Crystal record: Co4Fe3Ni (P-6m2)

Co4Fe3Ni was modelled from CoNi (P-6m2; itself made from Co by substitution) by replacing 75% of the Ni by Fe in an ordered pattern.

How was it computed?
Structure relaxed by PBEsol in the program VASP. Also run on that structure: WC (Quantum ESPRESSO). Relaxed separately: the machine-learned potential SevenNet-l3i5.

Computing times, on virtual CPUs of a shared AMD EPYC server
Method | k-points | One run
PBEsol (VASP) | 9×8×8 | not given
WC (Quantum ESPRESSO) | 9×8×8 | 3.8 min on 8 CPUs
SevenNet-l3i5 | n/a | under 1 s on 1 CPU
PBEsol+DMFT (w2dynamics) | 12×12×12 | not given
One run is the wall time to compute the 8-atom cell from scratch, at fixed geometry with those k-points, plus any analysis of its bands, orbitals and charges, which differs between methods. DMFT's k-points and times are for primitive cells, which can have fewer atoms, and one run covers its bands and all the iterations of its loop.

The anisotropy is the energy with the spins across an axis, as a mean over such directions, less that with them along it. Here that axis is the crystal's main axis of symmetry. It is the spin-orbit part alone, with no dipolar or shape energy, for a perfectly ordered crystal at 0 K, from the magnetic force theorem on a finer k-mesh than the one listed (in the first method, 16×15×15). In tests on 17 metals, PBEsol gave the measured sign for 16, but came within a factor of two for only 10. The spins were started parallel, and another order may lie lower.

What does the calculation predict?
Formation energy (eV/atom): PBEsol gives 0.061, SevenNet-l3i5 gives −0.069
Spin moment per atom (μB): PBEsol gives 1.74, WC gives 1.78
Volume per atom (Å³): PBEsol gives 10.64, SevenNet-l3i5 gives 11.27
Magnetocrystalline anisotropy (positive for an easy axis), in meV/atom: PBEsol gives −0.187

It has no band gap in PBEsol, and the states at the Fermi level are mainly Co d and Fe d. Dynamical mean-field theory (PBEsol+DMFT in w2dynamics; U = 7.3 eV and J = 0.88 eV on Co d; U = 6.6 eV and J = 0.82 eV on Fe d; U = 8.5 eV and J = 0.93 eV on Ni d) describes the paramagnet at 600 K. Such results depend on U and J. The paramagnet is a metal whose quasiparticles are damped, so its mass enhancement is rough. It has a mass enhancement of 2.5 and unscreened d moments of up to 1.4 μB.

What is known of its stability?
At 0 K, SevenNet-l3i5 finds no imaginary vibration in a supercell of 64 atoms. In PBEsol it is unstable against its elements.

Where are the atoms?
The crystal is hexagonal (P-6m2). Its primitive cell in POSCAR format:
Co4Fe3Ni
1.0
0 0 4.043
4.9304 0 0
2.4652 4.2699 0
Co Fe Ni
4 3 1
Direct
0.5 0.8323 0.3338
0.5 0.8333 0.8333
0.5 0.3338 0.3338
0.5 0.3338 0.8323
0 0.0009 0.0009
0 0.0009 0.4983
0 0.4983 0.0009
0 0.5 0.5